Relaxed structures: HfZrO4

In HfZrO4, every Zr atom was replaced by Ge, Sn or W. Each began in the structure of HfZrO4, and the atoms and the lattice relaxed within its symmetry.

HfWO4 (Cmmm), held on the lattice of HfZrO4, relaxed in PBEsol (VASP):
{"group": "Cmmm", "cell": {"a": 6.827, "b": 6.842, "c": 3.22}, "sites": [["Hf", "2b", 0, 0.5, 0], ["O", "4g", 0.1911, 0, 0], ["O", "4j", 0, 0.3, 0.5], ["W", "2d", 0, 0, 0.5]]}
